Relaxed structures: Au2In2Sb

In Au2In2Sb, every Sb atom was replaced by Sn or Bi. Each began in the structure of Au2In2Sb, and the atoms and the lattice relaxed within its symmetry.

Au2In2Sb (P-3m1), relaxed in rMS-RPBEl (VASP):
{"group": "P-3m1", "cell": {"a": 4.499, "c": 6.822}, "sites": [["Au", "2d", "1/3", "2/3", 0.2115], ["In", "2d", "1/3", "2/3", 0.6447], ["Sb", "1a", 0, 0, 0]]}

Au2In2Sn (P-3m1), relaxed in r2SCAN (VASP):
{"group": "P-3m1", "cell": {"a": 4.551, "c": 6.659}, "sites": [["Au", "2d", "1/3", "2/3", 0.2118], ["In", "2d", "1/3", "2/3", 0.6503], ["Sn", "1a", 0, 0, 0]]}

Au2In2Sn (P-3m1), relaxed in PBEsol (VASP):
{"group": "P-3m1", "cell": {"a": 4.548, "c": 6.486}, "sites": [["Au", "2d", "1/3", "2/3", 0.2067], ["In", "2d", "1/3", "2/3", 0.6524], ["Sn", "1a", 0, 0, 0]]}

Au2In2Sn (P-3m1), relaxed in rMS-RPBEl (VASP):
{"group": "P-3m1", "cell": {"a": 4.568, "c": 6.548}, "sites": [["Au", "2d", "1/3", "2/3", 0.2078], ["In", "2d", "1/3", "2/3", 0.653], ["Sn", "1a", 0, 0, 0]]}

Au2In2Bi (P-3m1), relaxed in rMS-RPBEl (VASP):
{"group": "P-3m1", "cell": {"a": 4.579, "c": 6.875}, "sites": [["Au", "2d", "1/3", "2/3", 0.2296], ["Bi", "1a", 0, 0, 0], ["In", "2d", "1/3", "2/3", 0.6492]]}

Au2In2Bi (P-3m1), held on the lattice of Au2In2Sb, relaxed in r2SCAN (VASP):
{"group": "P-3m1", "cell": {"a": 4.465, "c": 6.991}, "sites": [["Au", "2d", "1/3", "2/3", 0.2279], ["Bi", "1a", 0, 0, 0], ["In", "2d", "1/3", "2/3", 0.6402]]}

Au2In2Bi (P-3m1), held on the lattice of Au2In2Sb, relaxed in PBEsol (VASP):
{"group": "P-3m1", "cell": {"a": 4.467, "c": 6.801}, "sites": [["Au", "2d", "1/3", "2/3", 0.2253], ["Bi", "1a", 0, 0, 0], ["In", "2d", "1/3", "2/3", 0.6438]]}

Au2In2Bi (P-3m1), held on the lattice of Au2In2Sb, relaxed in rMS-RPBEl (VASP):
{"group": "P-3m1", "cell": {"a": 4.5, "c": 6.821}, "sites": [["Au", "2d", "1/3", "2/3", 0.2262], ["Bi", "1a", 0, 0, 0], ["In", "2d", "1/3", "2/3", 0.645]]}
